Computed properties of Nb2AgCu3 (P3m1)

This crystal was modelled from Ti2AgCu3 (P3m1; itself made from Ti by substitution) by replacing Ti by Nb.

r2SCAN: meta-GGA DFT (VASP), gave the structure
PBEsol: plane-wave DFT (Quantum ESPRESSO), relaxed for itself
SevenNet-0: machine-learned potential, relaxed for itself

Computing times, on virtual CPUs of a shared Intel Xeon server
Method | k-points | One run
r2SCAN (VASP) | 17×17×3 | not given
PBEsol (Quantum ESPRESSO) | 17×17×3 | 3.8 min on 8 CPUs
SevenNet-0 | n/a | under 1 s on 1 CPU
One run is the wall time to compute the 6-atom cell from scratch, at fixed geometry with those k-points, plus any analysis of its bands, orbitals and charges, which differs between methods.

The density of states is a broadened average over interpolated bands, and can be 20% or more from the value at the Fermi level itself.

The crystal is trigonal (P3m1). Its primitive cell in JSON:
{"lattice_angstrom": [[2.7568, 0.0, 0.0], [-1.3784, 2.3875, 0.0], [0.0, 0.0, 13.6166]], "species": ["Nb", "Nb", "Cu", "Cu", "Cu", "Ag"], "fractional": [[0.6667, 0.3333, 0.073], [0.6667, 0.3333, 0.4134], [0.0, 0.0, 0.2434], [0.6667, 0.3333, 0.7634], [0.0, 0.0, 0.9061], [0.0, 0.0, 0.6005]]}

At 0 K, SevenNet-0 finds it unstable, with imaginary vibration in a supercell of 24 atoms (down to 44i cm⁻¹). In r2SCAN it is unstable against its elements.

Formation energy (eV/atom): r2SCAN gives 0.237, PBEsol gives 0.208, SevenNet-0 gives 0.217
Volume per atom (Å³): r2SCAN gives 14.94, PBEsol gives 14.54, SevenNet-0 gives 15.49
Bulk modulus (GPa): SevenNet-0 gives 113
Density of states at E_F (states/eV per atom): r2SCAN gives 0.62, PBEsol gives 0.62

It has no band gap in r2SCAN.